Relaxed structures: La2Ir4AsP3

In La2Ir4AsP3, one As atom in 4 was replaced by Ga, Sn or Pb. All runs used one cell of 40 atoms, in which the atoms and the lattice relaxed.

La2Ir4AsP3 (P-4m2), relaxed in r2SCAN:
{"group": "P-4m2", "cell": {"a": 4.221, "c": 9.76}, "sites": [["As", "1c", 0.5, 0.5, 0.5], ["Ir", "1a", 0, 0, 0], ["Ir", "1b", 0.5, 0.5, 0], ["Ir", "2g", 0, 0.5, 0.619], ["La", "2g", 0, 0.5, 0.2537], ["P", "1d", 0, 0, 0.5], ["P", "2g", 0, 0.5, 0.863]]}

La2Ir4AsP3 (P-4m2), relaxed in PBEsol:
{"group": "P-4m2", "cell": {"a": 4.178, "c": 9.738}, "sites": [["As", "1c", 0.5, 0.5, 0.5], ["Ir", "1a", 0, 0, 0], ["Ir", "1b", 0.5, 0.5, 0], ["Ir", "2g", 0, 0.5, 0.6214], ["La", "2g", 0, 0.5, 0.2537], ["P", "1d", 0, 0, 0.5], ["P", "2g", 0, 0.5, 0.8634]]}

Ga substituting for As in La2Ir4AsP3 (P-4m2), 1 in 4, relaxed in r2SCAN:
{"group": "I-4m2", "cell": {"a": 8.416, "c": 19.605}, "sites": [["As", "2d", 0, 0.5, 0.75], ["As", "4e", 0, 0, 0.2496], ["Ga", "2c", 0, 0.5, 0.25], ["Ir", "2a", 0, 0, 0], ["Ir", "2b", 0, 0, 0.5], ["Ir", "4f", 0, 0.5, 0.5005], ["Ir", "8g", 0.2496, 0.2496, 0.5], ["Ir", "8i", 0, 0.249, 0.6906], ["Ir", "8i", 0, 0.2492, 0.1868], ["La", "8i", 0, 0.2499, 0.3729], ["La", "8i", 0, 0.2515, 0.8723], ["P", "8h", 0.2451, 0.2549, 0.25], ["P", "8i", 0, 0.2495, 0.569], ["P", "8i", 0, 0.2504, 0.0673]]}

Ga substituting for As in La2Ir4AsP3 (P-4m2), 1 in 4, relaxed in PBEsol:
{"group": "I-4m2", "cell": {"a": 8.338, "c": 19.54}, "sites": [["As", "2d", 0, 0.5, 0.75], ["As", "4e", 0, 0, 0.2497], ["Ga", "2c", 0, 0.5, 0.25], ["Ir", "2a", 0, 0, 0], ["Ir", "2b", 0, 0, 0.5], ["Ir", "4f", 0, 0.5, 0.5005], ["Ir", "8g", 0.2497, 0.2497, 0.5], ["Ir", "8i", 0, 0.249, 0.1862], ["Ir", "8i", 0, 0.2492, 0.6894], ["La", "8i", 0, 0.25, 0.373], ["La", "8i", 0, 0.2515, 0.8725], ["P", "8h", 0.2456, 0.2544, 0.25], ["P", "8i", 0, 0.2493, 0.5688], ["P", "8i", 0, 0.2505, 0.0673]]}

Sn substituting for As in La2Ir4AsP3 (P-4m2), 1 in 4, relaxed in r2SCAN:
{"group": "I-4m2", "cell": {"a": 8.443, "c": 19.709}, "sites": [["As", "2d", 0, 0.5, 0.75], ["As", "4e", 0, 0, 0.2511], ["Ir", "2a", 0, 0, 0], ["Ir", "2b", 0, 0, 0.5], ["Ir", "4f", 0, 0.5, 0], ["Ir", "8g", 0.2498, 0.2498, 0], ["Ir", "8i", 0, 0.241, 0.1854], ["Ir", "8i", 0, 0.2498, 0.6901], ["La", "8i", 0, 0.2469, 0.3751], ["La", "8i", 0, 0.2529, 0.8731], ["P", "8h", 0.2488, 0.2512, 0.25], ["P", "8i", 0, 0.2506, 0.5688], ["P", "8i", 0, 0.2515, 0.067], ["Sn", "2c", 0, 0.5, 0.25]]}

Sn substituting for As in La2Ir4AsP3 (P-4m2), 1 in 4, relaxed in PBEsol:
{"group": "I-4m2", "cell": {"a": 8.36, "c": 19.663}, "sites": [["As", "2d", 0, 0.5, 0.75], ["As", "4e", 0, 0, 0.2512], ["Ir", "2a", 0, 0, 0], ["Ir", "2b", 0, 0, 0.5], ["Ir", "4f", 0, 0.5, 0.5], ["Ir", "8g", 0.2497, 0.2497, 0.5], ["Ir", "8i", 0, 0.2408, 0.1845], ["Ir", "8i", 0, 0.25, 0.6887], ["La", "8i", 0, 0.2474, 0.375], ["La", "8i", 0, 0.2526, 0.8733], ["P", "8h", 0.2492, 0.2508, 0.25], ["P", "8i", 0, 0.2505, 0.5685], ["P", "8i", 0, 0.251, 0.0668], ["Sn", "2c", 0, 0.5, 0.25]]}

Pb substituting for As in La2Ir4AsP3 (P-4m2), 1 in 4, relaxed in r2SCAN:
{"group": "I-4m2", "cell": {"a": 8.45, "c": 19.782}, "sites": [["As", "2d", 0, 0.5, 0.75], ["As", "4e", 0, 0, 0.2515], ["Ir", "2a", 0, 0, 0], ["Ir", "2b", 0, 0, 0.5], ["Ir", "4f", 0, 0.5, 0.0003], ["Ir", "8g", 0.2499, 0.2499, 0], ["Ir", "8i", 0, 0.2361, 0.183], ["Ir", "8i", 0, 0.2503, 0.6896], ["La", "8i", 0, 0.2466, 0.3755], ["La", "8i", 0, 0.2534, 0.8734], ["P", "8h", 0.2492, 0.2508, 0.75], ["P", "8i", 0, 0.2508, 0.5688], ["P", "8i", 0, 0.253, 0.0663], ["Pb", "2c", 0, 0.5, 0.25]]}

Pb substituting for As in La2Ir4AsP3 (P-4m2), 1 in 4, relaxed in PBEsol:
{"group": "I-4m2", "cell": {"a": 8.365, "c": 19.74}, "sites": [["As", "2d", 0, 0.5, 0.75], ["As", "4e", 0, 0, 0.2517], ["Ir", "2a", 0, 0, 0], ["Ir", "2b", 0, 0, 0.5], ["Ir", "4f", 0, 0.5, 0.0002], ["Ir", "8g", 0.2495, 0.2495, 0.5], ["Ir", "8i", 0, 0.2362, 0.1823], ["Ir", "8i", 0, 0.2505, 0.6883], ["La", "8i", 0, 0.2471, 0.3753], ["La", "8i", 0, 0.2531, 0.8737], ["P", "8h", 0.2489, 0.2511, 0.75], ["P", "8i", 0, 0.2507, 0.5685], ["P", "8i", 0, 0.2517, 0.0661], ["Pb", "2c", 0, 0.5, 0.25]]}
